Relaxed structures: TiS2

In TiS2, one Ti atom in 8 was replaced by In, Sb or Bi. All runs used one cell of 24 atoms, in which the atoms and the lattice relaxed.

TiS2 (I41/amd), relaxed in mBEEF (VASP):
{"group": "I4_1/amd", "origin": 2, "cell": {"a": 7.022, "c": 9.815}, "sites": [["S", "16h", 0, 0.0109, 0.2532], ["Ti", "8d", 0, 0, 0.5]]}

TiS2 (I41/amd), relaxed in LDA (CP2K):
{"group": "I4_1/amd", "origin": 2, "cell": {"a": 6.722, "c": 9.467}, "sites": [["S", "16h", 0, 0.0017, 0.7517], ["Ti", "8d", 0, 0, 0.5]]}

In substituting for Ti in TiS2 (I41/amd), 1 in 8, relaxed in PBEsol (our DFT code):
{"group": "P2/m", "cell": {"a": 6.969, "b": 6.771, "c": 9.794, "beta": 92.36}, "sites": [["In", "1g", 0.5, 0, 0.5], ["S", "2m", 0.0074, 0, 0.2532], ["S", "2m", 0.4822, 0, 0.7686], ["S", "2n", 0.0068, 0.5, 0.245], ["S", "2n", 0.4855, 0.5, 0.7546], ["S", "4o", 0.2331, 0.2615, 0.5102], ["S", "4o", 0.25, 0.253, 0.0025], ["Ti", "1b", 0, 0.5, 0], ["Ti", "1c", 0, 0, 0.5], ["Ti", "1e", 0.5, 0.5, 0], ["Ti", "4o", 0.2403, 0.2482, 0.7558]]}

In substituting for Ti in TiS2 (I41/amd), 1 in 8, relaxed in r2SCAN (our DFT code):
{"group": "P2/m", "cell": {"a": 7.089, "b": 6.908, "c": 9.963, "beta": 92.12}, "sites": [["In", "1g", 0.5, 0, 0.5], ["S", "2m", 0.0014, 0, 0.2549], ["S", "2m", 0.4786, 0, 0.7649], ["S", "2n", 0.0008, 0.5, 0.2426], ["S", "2n", 0.4826, 0.5, 0.7566], ["S", "4o", 0.2346, 0.255, 0.5112], ["S", "4o", 0.2497, 0.2579, 0.9992], ["Ti", "1b", 0, 0.5, 0], ["Ti", "1c", 0, 0, 0.5], ["Ti", "1e", 0.5, 0.5, 0], ["Ti", "4o", 0.2418, 0.248, 0.754]]}

In substituting for Ti in TiS2 (I41/amd), 1 in 8, relaxed in HSE06 (our DFT code):
{"group": "P2/m", "cell": {"a": 7.084, "b": 6.845, "c": 9.982, "beta": 92.21}, "sites": [["In", "1g", 0.5, 0, 0.5], ["S", "2m", 0.0014, 0, 0.2555], ["S", "2m", 0.4786, 0, 0.7647], ["S", "2n", 0.0006, 0.5, 0.2415], ["S", "2n", 0.483, 0.5, 0.758], ["S", "4o", 0.234, 0.2555, 0.5127], ["S", "4o", 0.2497, 0.2575, 0.9983], ["Ti", "1b", 0, 0.5, 0], ["Ti", "1c", 0, 0, 0.5], ["Ti", "1e", 0.5, 0.5, 0], ["Ti", "4o", 0.2419, 0.2477, 0.7542]]}

In substituting for Ti in TiS2 (I41/amd), 1 in 8, relaxed in LDA (CP2K):
{"group": "P2/m", "cell": {"a": 6.871, "b": 6.696, "c": 9.647, "beta": 92.04}, "sites": [["In", "1g", 0.5, 0, 0.5], ["S", "2m", 0.0083, 0, 0.2516], ["S", "2m", 0.4854, 0, 0.7699], ["S", "2n", 0.0077, 0.5, 0.2464], ["S", "2n", 0.489, 0.5, 0.753], ["S", "4o", 0.2327, 0.264, 0.5084], ["S", "4o", 0.2499, 0.2511, 0.0038], ["Ti", "1b", 0, 0.5, 0], ["Ti", "1c", 0, 0, 0.5], ["Ti", "1e", 0.5, 0.5, 0], ["Ti", "4o", 0.2413, 0.2485, 0.7557]]}

Sb substituting for Ti in TiS2 (I41/amd), 1 in 8, relaxed in PBEsol (our DFT code):
{"group": "P2/m", "cell": {"a": 7.014, "b": 6.786, "c": 9.748, "beta": 92.16}, "sites": [["S", "2m", 0.0061, 0, 0.2516], ["S", "2m", 0.4816, 0, 0.7637], ["S", "2n", 0.0069, 0.5, 0.2465], ["S", "2n", 0.482, 0.5, 0.7543], ["S", "4o", 0.2347, 0.2574, 0.5084], ["S", "4o", 0.2498, 0.2535, 0.0043], ["Sb", "1g", 0.5, 0, 0.5], ["Ti", "1b", 0, 0.5, 0], ["Ti", "1c", 0, 0, 0.5], ["Ti", "1e", 0.5, 0.5, 0], ["Ti", "4o", 0.2359, 0.25, 0.7596]]}

Sb substituting for Ti in TiS2 (I41/amd), 1 in 8, relaxed in r2SCAN (our DFT code):
{"group": "P2/m", "cell": {"a": 7.098, "b": 6.952, "c": 9.911, "beta": 91.49}, "sites": [["S", "2m", 0.0011, 0, 0.747], ["S", "2m", 0.4807, 0, 0.7587], ["S", "2n", 0.0004, 0.5, 0.7555], ["S", "2n", 0.4807, 0.5, 0.7562], ["S", "4o", 0.2379, 0.2501, 0.5082], ["S", "4o", 0.2496, 0.2583, 0.0006], ["Sb", "1g", 0.5, 0, 0.5], ["Ti", "1b", 0, 0.5, 0], ["Ti", "1c", 0, 0, 0.5], ["Ti", "1e", 0.5, 0.5, 0], ["Ti", "4o", 0.2385, 0.2503, 0.7587]]}

Sb substituting for Ti in TiS2 (I41/amd), 1 in 8, relaxed in HSE06 (our DFT code):
{"group": "P2/m", "cell": {"a": 7.084, "b": 6.948, "c": 9.923, "beta": 91.39}, "sites": [["S", "2m", 0.0006, 0, 0.7462], ["S", "2m", 0.4766, 0, 0.7597], ["S", "2n", 0, 0.5, 0.2428], ["S", "2n", 0.4786, 0.5, 0.7566], ["S", "4o", 0.2364, 0.2491, 0.5096], ["S", "4o", 0.2499, 0.2596, 0.9997], ["Sb", "1g", 0.5, 0, 0.5], ["Ti", "1b", 0, 0.5, 0], ["Ti", "1c", 0, 0, 0.5], ["Ti", "1e", 0.5, 0.5, 0], ["Ti", "4o", 0.2381, 0.2497, 0.7578]]}

Sb substituting for Ti in TiS2 (I41/amd), 1 in 8, relaxed in LDA (CP2K):
{"group": "P2/m", "cell": {"a": 6.931, "b": 6.701, "c": 9.621, "beta": 92.35}, "sites": [["S", "2m", 0.0081, 0, 0.2507], ["S", "2m", 0.4829, 0, 0.7667], ["S", "2n", 0.0093, 0.5, 0.2474], ["S", "2n", 0.4836, 0.5, 0.753], ["S", "4o", 0.2331, 0.2609, 0.5077], ["S", "4o", 0.2498, 0.2517, 0.0057], ["Sb", "1g", 0.5, 0, 0.5], ["Ti", "1b", 0, 0.5, 0], ["Ti", "1c", 0, 0, 0.5], ["Ti", "1e", 0.5, 0.5, 0], ["Ti", "4o", 0.2357, 0.25, 0.7597]]}

Bi substituting for Ti in TiS2 (I41/amd), 1 in 8, relaxed in PBEsol (our DFT code):
{"group": "P2/m", "cell": {"a": 7.123, "b": 6.77, "c": 9.871, "beta": 93.67}, "sites": [["Bi", "1g", 0.5, 0, 0.5], ["S", "2m", 0.0083, 0, 0.2546], ["S", "2m", 0.4717, 0, 0.7751], ["S", "2n", 0.0089, 0.5, 0.2426], ["S", "2n", 0.4749, 0.5, 0.7566], ["S", "4o", 0.2221, 0.2657, 0.5147], ["S", "4o", 0.25, 0.2561, 0.0044], ["Ti", "1b", 0, 0.5, 0], ["Ti", "1c", 0, 0, 0.5], ["Ti", "1e", 0.5, 0.5, 0], ["Ti", "4o", 0.2334, 0.2481, 0.7601]]}

Bi substituting for Ti in TiS2 (I41/amd), 1 in 8, relaxed in r2SCAN (our DFT code):
{"group": "P2/m", "cell": {"a": 7.232, "b": 6.91, "c": 10.043, "beta": 93.28}, "sites": [["Bi", "1g", 0.5, 0, 0.5], ["S", "2m", 0.0025, 0, 0.256], ["S", "2m", 0.4684, 0, 0.772], ["S", "2n", 0.003, 0.5, 0.2401], ["S", "2n", 0.4728, 0.5, 0.7587], ["S", "4o", 0.2233, 0.2593, 0.5155], ["S", "4o", 0.2496, 0.2607, 0.001], ["Ti", "1b", 0, 0.5, 0], ["Ti", "1c", 0, 0, 0.5], ["Ti", "1e", 0.5, 0.5, 0], ["Ti", "4o", 0.235, 0.2478, 0.7587]]}

Bi substituting for Ti in TiS2 (I41/amd), 1 in 8, relaxed in mBEEF (VASP):
{"group": "P2/m", "cell": {"a": 7.255, "b": 6.97, "c": 10.103, "beta": 93.06}, "sites": [["Bi", "1g", 0.5, 0, 0.5], ["S", "2m", 0.0014, 0, 0.7426], ["S", "2m", 0.4662, 0, 0.7693], ["S", "2n", 0.0014, 0.5, 0.7614], ["S", "2n", 0.4712, 0.5, 0.76], ["S", "4o", 0.2242, 0.2548, 0.5163], ["S", "4o", 0.2494, 0.2642, 0.9986], ["Ti", "1b", 0, 0.5, 0], ["Ti", "1c", 0, 0, 0.5], ["Ti", "1e", 0.5, 0.5, 0], ["Ti", "4o", 0.2362, 0.248, 0.7574]]}

Bi substituting for Ti in TiS2 (I41/amd), 1 in 8, relaxed in LDA (CP2K):
{"group": "P2/m", "cell": {"a": 7.028, "b": 6.685, "c": 9.737, "beta": 93.63}, "sites": [["Bi", "1g", 0.5, 0, 0.5], ["S", "2m", 0.01, 0, 0.2536], ["S", "2m", 0.4743, 0, 0.777], ["S", "2n", 0.0111, 0.5, 0.2438], ["S", "2n", 0.4773, 0.5, 0.7554], ["S", "4o", 0.2216, 0.2688, 0.5136], ["S", "4o", 0.2499, 0.2538, 0.0057], ["Ti", "1b", 0, 0.5, 0], ["Ti", "1c", 0, 0, 0.5], ["Ti", "1e", 0.5, 0.5, 0], ["Ti", "4o", 0.2335, 0.2484, 0.7603]]}
